Relaxed structures: Ti4AlSiN2

Films of Ti4AlSiN2 with (11-20) faces were cut to different thicknesses. Each has the bulk's composition, and bare surfaces. Indices refer to the conventional cell of the ordered crystal (P-6m2). The in-plane lattice was held at the bulk's, and all atoms relaxed.

Ti4AlSiN2 (P-6m2), relaxed in r2SCAN+D3(BJ):
{"group": "P-6m2", "cell": {"a": 2.959, "c": 13.135}, "sites": [["Al", "1a", 0, 0, 0], ["N", "2i", "2/3", "1/3", 0.2569], ["Si", "1d", "1/3", "2/3", 0.5], ["Ti", "2g", 0, 0, 0.3475], ["Ti", "2h", "1/3", "2/3", 0.1688]]}

The (11-20) surface of Ti4AlSiN2 (P-6m2), 4.4 Å film, relaxed in r2SCAN:
24
Lattice="13.1959 0 0 0 5.1545 0 0 0 15.9589" pbc="T T F"
Ti 4.423 2.667 6.538
Ti 8.773 2.667 6.538
N 3.409 4.306 6.523
N 9.787 4.306 6.523
Ti 2.308 0.729 6.564
Ti 10.888 0.729 6.564
Al 0 2.415 6.593
Si 6.598 1.202 6.713
N 3.388 1.696 7.979
N 9.808 1.696 7.979
Ti 2.235 3.426 7.979
Si 6.598 3.409 7.979
Ti 10.961 3.426 7.979
Al 0 5.039 7.979
Ti 4.605 5.138 7.979
Ti 8.591 5.138 7.979
Si 6.598 1.202 9.246
Ti 2.308 0.729 9.395
Ti 10.888 0.729 9.395
Al 0 2.415 9.366
Ti 4.423 2.667 9.421
Ti 8.773 2.667 9.421
N 3.409 4.306 9.436
N 9.787 4.306 9.436

The (11-20) surface of Ti4AlSiN2 (P-6m2), 4.4 Å film, relaxed in PBEsol:
24
Lattice="13.1323 0 0 0 5.1251 0 0 0 15.9589" pbc="T T F"
N 3.381 4.277 6.518
N 9.751 4.277 6.518
Ti 2.276 0.716 6.594
Ti 10.856 0.716 6.594
Al 0 2.404 6.592
Ti 4.431 2.668 6.577
Ti 8.701 2.668 6.577
Si 6.566 1.143 6.727
Ti 4.554 0.009 7.979
Ti 8.578 0.009 7.979
N 3.367 1.693 7.979
N 9.765 1.693 7.979
Ti 2.236 3.401 7.979
Si 6.566 3.434 7.979
Ti 10.896 3.401 7.979
Al 0 4.997 7.979
Si 6.566 1.143 9.232
Ti 2.276 0.716 9.365
Ti 10.856 0.716 9.365
Al 0 2.404 9.367
Ti 4.431 2.668 9.382
Ti 8.701 2.668 9.382
N 3.381 4.277 9.441
N 9.751 4.277 9.441

The (11-20) surface of Ti4AlSiN2 (P-6m2), 4.4 Å film, relaxed in r2SCAN+D3(BJ):
24
Lattice="13.1348 0 0 0 5.1244 0 0 0 15.9589" pbc="T T F"
Ti 4.404 2.642 6.528
Ti 8.731 2.642 6.528
N 3.394 4.281 6.522
N 9.741 4.281 6.522
Ti 2.295 0.731 6.552
Ti 10.84 0.731 6.552
Al 0 2.427 6.587
Si 6.567 1.179 6.703
N 3.37 1.684 7.979
N 9.765 1.684 7.979
Ti 2.221 3.405 7.979
Si 6.567 3.375 7.979
Ti 10.914 3.405 7.979
Al 0 5.025 7.979
Ti 4.583 5.105 7.979
Ti 8.552 5.105 7.979
Si 6.567 1.179 9.256
Ti 2.295 0.731 9.407
Ti 10.84 0.731 9.407
Al 0 2.427 9.372
Ti 4.404 2.642 9.43
Ti 8.731 2.642 9.43
N 3.394 4.281 9.437
N 9.741 4.281 9.437

The (11-20) surface of Ti4AlSiN2 (P-6m2), 5.9 Å film, relaxed in r2SCAN:
32
Lattice="13.1959 0 0 0 5.1545 0 0 0 17.4384" pbc="T T F"
Si 6.598 1.22 6.314
Ti 2.363 0.731 6.542
Ti 10.833 0.731 6.542
Ti 4.49 2.667 6.451
Ti 8.706 2.667 6.451
N 3.459 4.317 6.553
N 9.737 4.317 6.553
Al 0 2.4 6.777
Si 6.598 3.306 7.752
Ti 4.714 0.045 7.894
Ti 8.482 0.045 7.894
N 3.506 1.735 7.938
N 9.69 1.735 7.938
Al 0 5.028 7.896
Ti 2.334 3.429 8.01
Ti 10.862 3.429 8.01
Ti 2.334 0.852 9.429
Ti 10.862 0.852 9.429
Al 0 2.45 9.543
Ti 4.714 2.622 9.544
Ti 8.482 2.622 9.544
N 3.506 4.312 9.5
N 9.69 4.312 9.5
Si 6.598 0.729 9.686
Al 0 4.977 10.661
N 3.459 1.74 10.886
N 9.737 1.74 10.886
Ti 2.363 3.308 10.896
Ti 10.833 3.308 10.896
Ti 4.49 0.089 10.987
Ti 8.706 0.089 10.987
Si 6.598 3.798 11.124

The (11-20) surface of Ti4AlSiN2 (P-6m2), 5.9 Å film, relaxed in PBEsol:
32
Lattice="13.1323 0 0 0 5.1251 0 0 0 17.4384" pbc="T T F"
Si 6.566 1.143 6.513
Ti 4.497 2.664 6.514
Ti 8.635 2.664 6.514
N 3.414 4.283 6.546
N 9.718 4.283 6.546
Ti 2.331 0.724 6.56
Ti 10.801 0.724 6.56
Al 0 2.403 6.751
Si 6.566 3.376 7.827
Ti 4.616 0.032 7.935
Ti 8.516 0.032 7.935
N 3.447 1.721 7.94
N 9.685 1.721 7.94
Al 0 5.007 7.9
Ti 2.303 3.404 8.005
Ti 10.829 3.404 8.005
Ti 2.303 0.842 9.433
Ti 10.829 0.842 9.433
Al 0 2.445 9.538
Ti 4.616 2.594 9.503
Ti 8.516 2.594 9.503
N 3.447 4.283 9.499
N 9.685 4.283 9.499
Si 6.566 0.813 9.612
Al 0 4.965 10.687
Ti 4.497 0.101 10.924
Ti 8.635 0.101 10.924
N 3.414 1.721 10.893
N 9.718 1.721 10.893
Ti 2.331 3.286 10.879
Ti 10.801 3.286 10.879
Si 6.566 3.705 10.925

The (11-20) surface of Ti4AlSiN2 (P-6m2), 5.9 Å film, relaxed in r2SCAN+D3(BJ):
32
Lattice="13.1348 0 0 0 5.1244 0 0 0 17.4384" pbc="T T F"
Si 6.567 1.195 6.306
Ti 4.471 2.647 6.446
Ti 8.664 2.647 6.446
Ti 2.345 0.731 6.539
Ti 10.79 0.731 6.539
N 3.442 4.292 6.552
N 9.693 4.292 6.552
Al 0 2.401 6.772
Si 6.567 3.274 7.754
Ti 4.697 0.044 7.895
Ti 8.438 0.044 7.895
N 3.489 1.724 7.939
N 9.646 1.724 7.939
Al 0 5.01 7.903
Ti 2.32 3.411 8.01
Ti 10.815 3.411 8.01
Ti 2.32 0.849 9.428
Ti 10.815 0.849 9.428
Al 0 2.448 9.535
Ti 4.697 2.606 9.544
Ti 8.438 2.606 9.544
N 3.489 4.287 9.5
N 9.646 4.287 9.5
Si 6.567 0.711 9.685
Al 0 4.964 10.666
N 3.442 1.73 10.887
N 9.693 1.73 10.887
Ti 2.345 3.293 10.9
Ti 10.79 3.293 10.9
Ti 4.471 0.085 10.993
Ti 8.664 0.085 10.993
Si 6.567 3.757 11.132

The (11-20) surface of Ti4AlSiN2 (P-6m2), 7.4 Å film, relaxed in r2SCAN:
40
Lattice="13.1959 0 0 0 5.1545 0 0 0 18.9178" pbc="T T F"
Ti 2.324 0.736 6.536
Ti 10.872 0.736 6.536
Ti 4.488 2.672 6.507
Ti 8.708 2.672 6.507
N 3.411 4.301 6.524
N 9.785 4.301 6.524
Si 6.598 1.169 6.603
Al 0 2.429 6.713
Si 6.598 3.414 7.817
Ti 4.623 0.013 7.921
Ti 8.573 0.013 7.921
N 3.421 1.714 7.941
N 9.775 1.714 7.941
Ti 2.27 3.421 7.952
Ti 10.926 3.421 7.952
Al 0 5.06 7.962
Ti 2.282 0.844 9.459
Ti 10.914 0.844 9.459
Si 6.598 0.879 9.459
Al 0 2.578 9.459
Ti 4.574 2.589 9.459
Ti 8.622 2.589 9.459
N 3.439 4.303 9.459
N 9.757 4.303 9.459
Ti 4.623 0.013 10.997
Ti 8.573 0.013 10.997
N 3.421 1.714 10.977
N 9.775 1.714 10.977
Ti 2.27 3.421 10.966
Ti 10.926 3.421 10.966
Al 0 5.06 10.956
Si 6.598 3.414 11.101
Al 0 2.429 12.205
Si 6.598 1.169 12.315
Ti 2.324 0.736 12.382
Ti 10.872 0.736 12.382
Ti 4.488 2.672 12.41
Ti 8.708 2.672 12.41
N 3.411 4.301 12.394
N 9.785 4.301 12.394

The (11-20) surface of Ti4AlSiN2 (P-6m2), 7.4 Å film, relaxed in PBEsol:
40
Lattice="13.1323 0 0 0 5.1251 0 0 0 18.9178" pbc="T T F"
Ti 4.485 2.66 6.546
Ti 8.648 2.66 6.546
N 3.389 4.271 6.528
N 9.743 4.271 6.528
Ti 2.304 0.728 6.552
Ti 10.828 0.728 6.552
Si 6.566 1.119 6.658
Al 0 2.445 6.684
Ti 4.57 0.016 7.944
Ti 8.563 0.016 7.944
N 3.391 1.705 7.945
N 9.741 1.705 7.945
Si 6.566 3.419 7.861
Ti 2.258 3.398 7.958
Ti 10.874 3.398 7.958
Al 0 5.041 7.954
Ti 2.27 0.841 9.459
Ti 10.863 0.841 9.459
Si 6.566 0.871 9.459
Al 0 2.556 9.459
Ti 4.534 2.57 9.459
Ti 8.598 2.57 9.459
N 3.401 4.273 9.459
N 9.731 4.273 9.459
Ti 4.57 0.016 10.974
Ti 8.563 0.016 10.974
N 3.391 1.705 10.973
N 9.741 1.705 10.973
Ti 2.258 3.398 10.96
Ti 10.874 3.398 10.96
Al 0 5.041 10.964
Si 6.566 3.419 11.057
Al 0 2.445 12.234
Si 6.566 1.119 12.26
Ti 2.304 0.728 12.365
Ti 10.828 0.728 12.365
Ti 4.485 2.66 12.372
Ti 8.648 2.66 12.372
N 3.389 4.271 12.389
N 9.743 4.271 12.389

The (11-20) surface of Ti4AlSiN2 (P-6m2), 7.4 Å film, relaxed in r2SCAN+D3(BJ):
40
Lattice="13.1348 0 0 0 5.1244 0 0 0 18.9178" pbc="T T F"
Ti 2.304 0.734 6.534
Ti 10.831 0.734 6.534
Ti 4.472 2.654 6.508
Ti 8.663 2.654 6.508
N 3.392 4.276 6.523
N 9.742 4.276 6.523
Si 6.567 1.146 6.603
Al 0 2.429 6.708
Si 6.567 3.39 7.825
Ti 4.601 0.011 7.924
Ti 8.534 0.011 7.924
N 3.402 1.704 7.942
N 9.732 1.704 7.942
Ti 2.253 3.402 7.956
Ti 10.882 3.402 7.956
Al 0 5.043 7.972
Ti 2.265 0.841 9.459
Ti 10.87 0.841 9.459
Si 6.567 0.861 9.459
Al 0 2.564 9.459
Ti 4.558 2.573 9.459
Ti 8.577 2.573 9.459
N 3.42 4.278 9.459
N 9.714 4.278 9.459
Al 0 5.043 10.946
Ti 4.601 0.011 10.994
Ti 8.534 0.011 10.994
N 3.402 1.704 10.976
N 9.732 1.704 10.976
Ti 2.253 3.402 10.962
Ti 10.882 3.402 10.962
Si 6.567 3.39 11.093
Al 0 2.429 12.209
Si 6.567 1.146 12.315
Ti 2.304 0.734 12.384
Ti 10.831 0.734 12.384
Ti 4.472 2.654 12.41
Ti 8.663 2.654 12.41
N 3.392 4.276 12.395
N 9.742 4.276 12.395
